Relaxed structures: Ti2Cu3

Shear strain was applied to Ti2Cu3 between [001] and [100]. The strain is the decrease of the right angle between them, in hundredths of a radian. Only the atoms relaxed in the strained cells.

Ti2Cu3 (I4/mmm), spin-polarized, unstable to distortion according to a learned potential, relaxed in LDA (our DFT code) (doubtful):
{"group": "I4/mmm", "cell": {"a": 3.062, "c": 13.756}, "sites": [["Cu", "2a", 0, 0, 0], ["Cu", "4e", 0, 0, 0.2055], ["Ti", "4e", 0, 0, 0.3953]]}

Ti2Cu3 (I4/mmm), +0.75% shear strain between [001] and [100], spin-polarized, relaxed in PBEsol (VASP):
{"group": "C2/m", "cell": {"a": 14.341, "b": 3.09, "c": 3.09, "beta": 102.01}, "sites": [["Cu", "2a", 0, 0, 0], ["Cu", "4i", 0.2055, 0, 0.2054], ["Ti", "4i", 0.1048, 0.5, 0.605]]}

Ti2Cu3 (I4/mmm), +0.75% shear strain between [001] and [100], spin-polarized, relaxed in r2SCAN (our DFT code) (doubtful):
{"group": "C2/m", "cell": {"a": 14.581, "b": 3.092, "c": 3.092, "beta": 101.81}, "sites": [["Cu", "2a", 0, 0, 0], ["Cu", "4i", 0.2063, 0, 0.2062], ["Ti", "4i", 0.1049, 0.5, 0.6049]]}

Ti2Cu3 (I4/mmm), +0.75% shear strain between [001] and [100], spin-polarized, relaxed in HSE06 (our DFT code) (doubtful):
{"group": "C2/m", "cell": {"a": 14.609, "b": 3.118, "c": 3.118, "beta": 101.89}, "sites": [["Cu", "2a", 0, 0, 0], ["Cu", "4i", 0.2061, 0, 0.2059], ["Ti", "4i", 0.1043, 0.5, 0.6041]]}

Ti2Cu3 (I4/mmm), +1.5% shear strain between [001] and [100], spin-polarized, relaxed in PBEsol (VASP):
{"group": "C2/m", "cell": {"a": 14.318, "b": 3.09, "c": 3.09, "beta": 101.6}, "sites": [["Cu", "2a", 0, 0, 0], ["Cu", "4i", 0.2056, 0, 0.2054], ["Ti", "4i", 0.1048, 0.5, 0.6052]]}

Ti2Cu3 (I4/mmm), +1.5% shear strain between [001] and [100], spin-polarized, relaxed in r2SCAN (our DFT code) (doubtful):
{"group": "C2/m", "cell": {"a": 14.558, "b": 3.092, "c": 3.092, "beta": 101.4}, "sites": [["Cu", "2a", 0, 0, 0], ["Cu", "4i", 0.2063, 0, 0.2061], ["Ti", "4i", 0.1049, 0.5, 0.6048]]}

Ti2Cu3 (I4/mmm), +1.5% shear strain between [001] and [100], spin-polarized, relaxed in HSE06 (our DFT code) (doubtful):
{"group": "C2/m", "cell": {"a": 14.587, "b": 3.118, "c": 3.118, "beta": 101.48}, "sites": [["Cu", "2a", 0, 0, 0], ["Cu", "4i", 0.2061, 0, 0.2057], ["Ti", "4i", 0.1043, 0.5, 0.6039]]}

Ti2Cu3 (I4/mmm), +2.25% shear strain between [001] and [100], spin-polarized, relaxed in PBEsol (VASP):
{"group": "C2/m", "cell": {"a": 14.296, "b": 3.09, "c": 3.09, "beta": 101.19}, "sites": [["Cu", "2a", 0, 0, 0], ["Cu", "4i", 0.2056, 0, 0.2053], ["Ti", "4i", 0.1048, 0.5, 0.6054]]}

Ti2Cu3 (I4/mmm), +2.25% shear strain between [001] and [100], spin-polarized, relaxed in LDA (our DFT code) (doubtful):
{"group": "C2/m", "cell": {"a": 14.03, "b": 3.061, "c": 3.062, "beta": 101.31}, "sites": [["Cu", "2a", 0, 0, 0], ["Cu", "4i", 0.2055, 0, 0.2057], ["Ti", "4i", 0.1047, 0.5, 0.6062]]}

Ti2Cu3 (I4/mmm), +2.25% shear strain between [001] and [100], spin-polarized, relaxed in r2SCAN (our DFT code) (doubtful):
{"group": "C2/m", "cell": {"a": 14.536, "b": 3.092, "c": 3.093, "beta": 100.99}, "sites": [["Cu", "2a", 0, 0, 0], ["Cu", "4i", 0.2063, 0, 0.206], ["Ti", "4i", 0.1049, 0.5, 0.6048]]}

Ti2Cu3 (I4/mmm), +2.25% shear strain between [001] and [100], spin-polarized, relaxed in HSE06 (our DFT code) (doubtful):
{"group": "C2/m", "cell": {"a": 14.564, "b": 3.118, "c": 3.119, "beta": 101.07}, "sites": [["Cu", "2a", 0, 0, 0], ["Cu", "4i", 0.2061, 0, 0.2055], ["Ti", "4i", 0.1043, 0.5, 0.6038]]}
